Relaxed structures: Au4NCl

In Au4NCl, every Cl atom was replaced by F, Br or I. Each began in the structure of Au4NCl, and the atoms and the lattice relaxed within its symmetry.

Au4NF (I-4m2), unstable to distortion according to a learned potential, relaxed in PBEsol (Quantum ESPRESSO):
{"group": "I-4m2", "cell": {"a": 7.004, "c": 4.026}, "sites": [["Au", "8i", 0, 0.2646, 0.0692], ["F", "2b", 0, 0, 0.5], ["N", "2d", 0, 0.5, 0.75]]}

Au4NBr (I-4m2), unstable to distortion according to a learned potential, relaxed in PBEsol (Quantum ESPRESSO):
{"group": "I-4m2", "cell": {"a": 7.037, "c": 4.447}, "sites": [["Au", "8i", 0, 0.2756, 0.0592], ["Br", "2b", 0, 0, 0.5], ["N", "2d", 0, 0.5, 0.75]]}

Au4NI (I-4m2), relaxed in PBEsol (Quantum ESPRESSO):
{"group": "I-4m2", "cell": {"a": 7.181, "c": 4.449}, "sites": [["Au", "8i", 0, 0.2784, 0.0588], ["I", "2b", 0, 0, 0.5], ["N", "2d", 0, 0.5, 0.75]]}

Au4NBr (I-4m2), held on the lattice of Au4NCl, relaxed in r2SCAN (VASP):
{"group": "I-4m2", "cell": {"a": 7.087, "c": 4.437}, "sites": [["Au", "8i", 0, 0.276, 0.0578], ["Br", "2b", 0, 0, 0.5], ["N", "2d", 0, 0.5, 0.75]]}

Au4NBr (I-4m2), held on the lattice of Au4NCl, relaxed in PBEsol (Quantum ESPRESSO):
{"group": "I-4m2", "cell": {"a": 6.997, "c": 4.373}, "sites": [["Au", "8i", 0, 0.2746, 0.0608], ["Br", "2b", 0, 0, 0.5], ["N", "2d", 0, 0.5, 0.75]]}
